Relaxed structures: AlBAs2

Films of AlBAs2 with (100) faces were cut to different thicknesses. Each has the bulk's composition, and bare surfaces. Indices refer to the conventional cell of the ordered crystal (P-4m2). On the cubic axes of the simpler crystal in which B and Al aren't told apart, (100) is of the type {110}. The in-plane lattice was held at the bulk's, and all atoms relaxed.

AlBAs2 (P-4m2), relaxed in PBEsol:
{"group": "P-4m2", "cell": {"a": 3.646, "c": 10.759}, "sites": [["Al", "2g", 0, 0.5, 0.3572], ["As", "1a", 0, 0, 0], ["As", "1d", 0, 0, 0.5], ["As", "2f", 0.5, 0.5, 0.2116], ["B", "2g", 0, 0.5, 0.8941]]}

AlBAs2 (P-4m2), relaxed in r2SCAN+D3(BJ)-ATM:
{"group": "P-4m2", "cell": {"a": 3.649, "c": 10.732}, "sites": [["Al", "2g", 0, 0.5, 0.358], ["As", "1a", 0, 0, 0], ["As", "1d", 0, 0, 0.5], ["As", "2f", 0.5, 0.5, 0.2134], ["B", "2g", 0, 0.5, 0.8933]]}

The (100) surface of AlBAs2 (P-4m2), 5.5 Å film, relaxed in r2SCAN:
12
Lattice="3.6618 0 0 0 10.7628 0 0 0 16.6481" pbc="T T F"
As 0 5.308 6.082
As 0 0.037 6.473
Al 1.831 6.656 6.735
B 1.831 1.01 7.002
As 1.831 2.552 8.324
Al 0 4.275 8.324
As 1.831 8.536 8.324
B 0 9.725 8.324
B 1.831 1.01 9.646
Al 1.831 6.656 9.913
As 0 0.037 10.175
As 0 5.308 10.566

The (100) surface of AlBAs2 (P-4m2), 5.5 Å film, relaxed in PBEsol:
12
Lattice="3.6468 0 0 0 10.7582 0 0 0 16.6481" pbc="T T F"
As 0 5.292 6.065
As 0 0.036 6.479
Al 1.823 6.648 6.761
B 1.823 0.995 7.034
As 1.823 2.559 8.324
Al 0 4.303 8.324
As 1.823 8.555 8.324
B 0 9.729 8.324
B 1.823 0.995 9.615
Al 1.823 6.648 9.888
As 0 0.036 10.17
As 0 5.292 10.584

The (100) surface of AlBAs2 (P-4m2), 5.5 Å film, relaxed in r2SCAN+D3(BJ)-ATM:
12
Lattice="3.6493 0 0 0 10.7259 0 0 0 16.6481" pbc="T T F"
As 0 5.284 6.081
As 0 0.037 6.472
Al 1.825 6.634 6.735
B 1.825 1.01 7
As 1.825 2.545 8.324
Al 0 4.264 8.324
As 1.825 8.506 8.324
B 0 9.692 8.324
B 1.825 1.01 9.648
Al 1.825 6.634 9.913
As 0 0.037 10.176
As 0 5.284 10.567

The (100) surface of AlBAs2 (P-4m2), 9.1 Å film, relaxed in r2SCAN:
20
Lattice="3.6618 0 0 0 10.7628 0 0 0 20.2963" pbc="T T F"
As 0 5.275 6.022
As 0 0.029 6.562
Al 1.831 6.577 6.742
B 1.831 0.978 7.097
Al 0 4.047 8.149
As 1.831 8.498 8.239
As 1.831 2.493 8.417
B 0 9.647 8.352
As 0 0.037 10.148
B 1.831 1.243 10.148
As 0 5.44 10.148
Al 1.831 6.974 10.148
As 1.831 2.493 11.879
B 0 9.647 11.944
Al 0 4.047 12.147
As 1.831 8.498 12.058
B 1.831 0.978 13.2
Al 1.831 6.577 13.554
As 0 0.029 13.734
As 0 5.275 14.274

The (100) surface of AlBAs2 (P-4m2), 9.1 Å film, relaxed in PBEsol:
20
Lattice="3.6468 0 0 0 10.7582 0 0 0 20.2963" pbc="T T F"
As 0 5.267 6.001
As 0 0.023 6.569
Al 1.823 6.537 6.827
B 1.823 0.958 7.116
Al 0 4.067 8.135
As 1.823 8.522 8.243
As 1.823 2.478 8.426
B 0 9.658 8.364
As 0 0.045 10.148
B 1.823 1.25 10.148
As 0 5.433 10.148
Al 1.823 6.992 10.148
As 1.823 2.478 11.87
B 0 9.658 11.932
As 1.823 8.522 12.054
Al 0 4.067 12.161
B 1.823 0.958 13.18
Al 1.823 6.537 13.469
As 0 0.023 13.728
As 0 5.267 14.295

The (100) surface of AlBAs2 (P-4m2), 9.1 Å film, relaxed in r2SCAN+D3(BJ)-ATM:
20
Lattice="3.6493 0 0 0 10.7259 0 0 0 20.2963" pbc="T T F"
As 0 5.251 6.027
As 0 0.028 6.563
Al 1.825 6.554 6.749
B 1.825 0.977 7.098
Al 0 4.034 8.153
As 1.825 8.469 8.244
As 1.825 2.484 8.423
B 0 9.614 8.356
As 0 0.038 10.148
B 1.825 1.239 10.148
As 0 5.421 10.148
Al 1.825 6.951 10.148
As 1.825 2.484 11.873
B 0 9.614 11.94
Al 0 4.034 12.143
As 1.825 8.469 12.053
B 1.825 0.977 13.199
Al 1.825 6.554 13.547
As 0 0.028 13.734
As 0 5.251 14.27

The (100) surface of AlBAs2 (P-4m2), 12.8 Å film, relaxed in r2SCAN:
28
Lattice="3.6618 0 0 0 10.7628 0 0 0 23.9444" pbc="T T F"
As 0 5.249 5.976
As 0 0.029 6.615
Al 1.831 6.555 6.7
B 1.831 0.971 7.159
Al 0 4.027 8.106
As 1.831 8.461 8.216
B 0 9.606 8.376
As 1.831 2.491 8.471
As 0 5.423 10.088
Al 1.831 6.951 10.13
As 0 0.026 10.168
B 1.831 1.207 10.2
As 1.831 2.351 11.972
Al 0 3.917 11.972
As 1.831 8.52 11.972
B 0 9.671 11.972
B 1.831 1.207 13.745
As 0 0.026 13.776
Al 1.831 6.951 13.814
As 0 5.423 13.856
As 1.831 2.491 15.474
B 0 9.606 15.568
As 1.831 8.461 15.728
Al 0 4.027 15.839
B 1.831 0.971 16.786
Al 1.831 6.555 17.244
As 0 0.029 17.33
As 0 5.249 17.968

The (100) surface of AlBAs2 (P-4m2), 12.8 Å film, relaxed in PBEsol:
28
Lattice="3.6468 0 0 0 10.7582 0 0 0 23.9444" pbc="T T F"
As 0 5.234 5.96
As 0 0.03 6.647
Al 1.823 6.514 6.78
B 1.823 0.956 7.201
Al 0 4.045 8.1
As 1.823 8.477 8.225
B 0 9.605 8.397
As 1.823 2.486 8.495
As 0 5.421 10.092
Al 1.823 6.964 10.139
As 0 0.027 10.171
B 1.823 1.203 10.198
As 1.823 2.326 11.972
Al 0 3.913 11.972
As 1.823 8.546 11.972
B 0 9.686 11.972
B 1.823 1.203 13.746
As 0 0.027 13.774
Al 1.823 6.964 13.806
As 0 5.421 13.852
As 1.823 2.486 15.449
B 0 9.605 15.547
As 1.823 8.477 15.719
Al 0 4.045 15.845
B 1.823 0.956 16.743
Al 1.823 6.514 17.164
As 0 0.03 17.298
As 0 5.234 17.985

The (100) surface of AlBAs2 (P-4m2), 12.8 Å film, relaxed in r2SCAN+D3(BJ)-ATM:
28
Lattice="3.6493 0 0 0 10.7259 0 0 0 23.9444" pbc="T T F"
As 0 5.225 5.987
As 0 0.028 6.62
Al 1.825 6.531 6.714
B 1.825 0.97 7.165
Al 0 4.014 8.115
As 1.825 8.432 8.228
B 0 9.574 8.386
As 1.825 2.482 8.482
As 0 5.405 10.094
Al 1.825 6.929 10.138
As 0 0.027 10.173
B 1.825 1.203 10.205
As 1.825 2.342 11.972
Al 0 3.903 11.972
As 1.825 8.493 11.972
B 0 9.639 11.972
B 1.825 1.203 13.74
As 0 0.027 13.771
Al 1.825 6.929 13.807
As 0 5.405 13.85
As 1.825 2.482 15.462
B 0 9.574 15.559
As 1.825 8.432 15.717
Al 0 4.014 15.829
B 1.825 0.97 16.78
Al 1.825 6.531 17.23
As 0 0.028 17.324
As 0 5.225 17.958

The (100) surface of AlBAs2 (P-4m2), 16.4 Å film, relaxed in r2SCAN:
36
Lattice="3.6618 0 0 0 10.7628 0 0 0 27.5925" pbc="T T F"
As 0 5.237 5.96
As 0 0.028 6.626
Al 1.831 6.545 6.687
B 1.831 0.966 7.177
Al 0 4.011 8.088
As 1.831 8.456 8.201
B 0 9.599 8.384
As 1.831 2.481 8.493
As 0 5.418 10.055
Al 1.831 6.944 10.107
As 0 0.013 10.191
B 1.831 1.195 10.232
Al 0 3.902 11.923
As 1.831 2.342 12.009
As 1.831 8.497 11.958
B 0 9.648 11.996
As 0 0.031 13.796
B 1.831 1.186 13.796
As 0 5.404 13.796
Al 1.831 6.932 13.796
As 1.831 2.342 15.583
As 1.831 8.497 15.635
B 0 9.648 15.596
Al 0 3.902 15.67
As 0 0.013 17.401
B 1.831 1.195 17.361
As 0 5.418 17.538
Al 1.831 6.944 17.485
As 1.831 2.481 19.099
B 0 9.599 19.209
As 1.831 8.456 19.391
Al 0 4.011 19.505
B 1.831 0.966 20.416
Al 1.831 6.545 20.905
As 0 0.028 20.966
As 0 5.237 21.633

The (100) surface of AlBAs2 (P-4m2), 16.4 Å film, relaxed in PBEsol:
36
Lattice="3.6468 0 0 0 10.7582 0 0 0 27.5925" pbc="T T F"
As 0 5.22 5.94
As 0 0.03 6.66
Al 1.823 6.491 6.786
B 1.823 0.949 7.225
Al 0 4.034 8.079
As 1.823 8.474 8.211
B 0 9.604 8.411
As 1.823 2.469 8.529
As 0 5.416 10.058
Al 1.823 6.96 10.117
As 0 0.014 10.204
B 1.823 1.193 10.246
Al 0 3.899 11.924
As 1.823 2.322 12.021
As 1.823 8.517 11.966
B 0 9.656 12.005
As 0 0.033 13.796
B 1.823 1.177 13.796
As 0 5.402 13.796
Al 1.823 6.94 13.796
As 1.823 2.322 15.571
As 1.823 8.517 15.627
B 0 9.656 15.588
Al 0 3.899 15.668
B 1.823 1.193 17.347
As 0 0.014 17.388
As 0 5.416 17.534
Al 1.823 6.96 17.475
As 1.823 2.469 19.063
B 0 9.604 19.182
As 1.823 8.474 19.381
Al 0 4.034 19.513
B 1.823 0.949 20.368
Al 1.823 6.491 20.806
As 0 0.03 20.932
As 0 5.22 21.653

The (100) surface of AlBAs2 (P-4m2), 16.4 Å film, relaxed in r2SCAN+D3(BJ)-ATM:
36
Lattice="3.6493 0 0 0 10.7259 0 0 0 27.5925" pbc="T T F"
As 0 5.213 5.977
As 0 0.027 6.637
Al 1.825 6.52 6.708
B 1.825 0.965 7.189
Al 0 3.996 8.104
As 1.825 8.428 8.219
B 0 9.568 8.399
As 1.825 2.472 8.511
As 0 5.4 10.066
Al 1.825 6.922 10.121
As 0 0.014 10.202
B 1.825 1.191 10.243
Al 0 3.889 11.928
As 1.825 2.334 12.015
As 1.825 8.47 11.964
B 0 9.615 12.002
As 0 0.032 13.796
B 1.825 1.182 13.796
As 0 5.385 13.796
Al 1.825 6.909 13.796
As 1.825 2.334 15.577
As 1.825 8.47 15.628
B 0 9.615 15.59
Al 0 3.889 15.664
B 1.825 1.191 17.349
As 0 0.014 17.391
As 0 5.4 17.527
Al 1.825 6.922 17.472
As 1.825 2.472 19.081
B 0 9.568 19.193
As 1.825 8.428 19.374
Al 0 3.996 19.489
B 1.825 0.965 20.404
Al 1.825 6.52 20.884
As 0 0.027 20.955
As 0 5.213 21.616
